Relaxed structures: Ba2LaCu2TaO8

One point defect at a time was put into Ba2LaCu2TaO8: Ba vacancy; La-on-Ba antisite. The perfect cell has 28 atoms. Its lattice was held, and the atoms relaxed.

A neutral Ba vacancy in Ba2LaCu2TaO8 (P4/mmm), 28-atom cell, relaxed in PBE (VASP):
{"group": "I4mm", "cell": {"a": 5.665, "c": 24.498}, "sites": [["Ba", "2a", 0, 0, 0.0905], ["Ba", "2a", 0, 0, 0.4043], ["Ba", "2a", 0, 0, 0.5931], ["Cu", "4b", 0, 0.5, 0.1704], ["Cu", "4b", 0, 0.5, 0.3306], ["La", "2a", 0, 0, 0.2484], ["La", "2a", 0, 0, 0.7558], ["O", "4b", 0, 0.5, 0.0841], ["O", "4b", 0, 0.5, 0.4193], ["O", "8c", 0.2438, 0.2438, 0.3126], ["O", "8c", 0.2457, 0.2457, 0.5033], ["O", "8c", 0.2486, 0.2486, 0.685], ["Ta", "4b", 0, 0.5, 0.4965]]}

A neutral La-on-Ba antisite in Ba2LaCu2TaO8 (P4/mmm), 28-atom cell, relaxed in PBE (VASP):
{"group": "I4mm", "cell": {"a": 5.665, "c": 24.498}, "sites": [["Ba", "2a", 0, 0, 0.0989], ["Ba", "2a", 0, 0, 0.4041], ["Ba", "2a", 0, 0, 0.5965], ["Cu", "4b", 0, 0.5, 0.1832], ["Cu", "4b", 0, 0.5, 0.3218], ["La", "2a", 0, 0, 0.2514], ["La", "2a", 0, 0, 0.7464], ["La", "2a", 0, 0, 0.8875], ["O", "4b", 0, 0.5, 0.0785], ["O", "4b", 0, 0.5, 0.4165], ["O", "8c", 0.2386, 0.2386, 0.8192], ["O", "8c", 0.2468, 0.2468, 0.1884], ["O", "8c", 0.2495, 0.2495, 0.4972], ["Ta", "4b", 0, 0.5, 0.4981]]}
